Monoclinic Mo2TeS3 from first principles

Mo2TeS3 was derived from MoS2 (P63/mmc) by replacing 25% of the S by Te in an ordered pattern.

Method
We optimised the atoms and lattice with plane-wave PBE+D3(BJ) in GPAW, keeping the symmetry. For comparison we relaxed it with the machine-learned potential PET-OMat-S+D3(BJ).

Computing times, on virtual CPUs of a shared server
Method | k-points | One run
PBE+D3(BJ) (GPAW) | 8×5×8 | 7.9 min on 8 CPUs
PET-OMat-S+D3(BJ) | n/a | under 1 s on 1 CPU
One run is the wall time to compute the 12-atom cell from scratch, at fixed geometry with those k-points, plus any analysis of its bands, orbitals and charges, which differs between methods.

Spin-orbit coupling is left out of the properties listed below, though the crystal holds Te. The formation energy's elemental references include the S8 molecule.

Properties
Property | Method and value
Band gap (eV) | PBE+D3(BJ) gives 0.61
Formation energy (eV/atom) | PBE+D3(BJ) gives −0.820, PET-OMat-S+D3(BJ) gives −0.820
Volume per atom (Å³) | PBE+D3(BJ) gives 18.97, PET-OMat-S+D3(BJ) gives 19.17
Bulk modulus (GPa) | PET-OMat-S+D3(BJ) gives 60

In PBE+D3(BJ) the gap is indirect; the valence edge is mainly Mo d and S p; the conduction edge is mainly Mo d.

Stability
At 0 K, PET-OMat-S+D3(BJ) finds no imaginary vibration in a supercell of 24 atoms.

Structure
data_Mo2TeS3
_symmetry_space_group_name_H-M 'Cm'
_symmetry_Int_Tables_number 8
_cell_length_a 25.895
_cell_length_b 3.232
_cell_length_c 5.559
_cell_angle_alpha 90
_cell_angle_beta 101.96
_cell_angle_gamma 90
loop_
_atom_site_label
_atom_site_fract_x
_atom_site_fract_y
_atom_site_fract_z
Te1 0.699 0 0.0294
S1 0.1834 0 0.5134
S2 0.3131 0 0.9803
S3 0.8104 0 0.4837
S4 0.5631 0 0.8972
S5 0.061 0 0.3955
Te2 0.4484 0 0.1133
S6 0.9333 0 0.5984
Mo1 0.8716 0 0.2122
Mo2 0.3722 0 0.7
Mo3 0.1222 0 0.7831
Mo4 0.6223 0 0.2935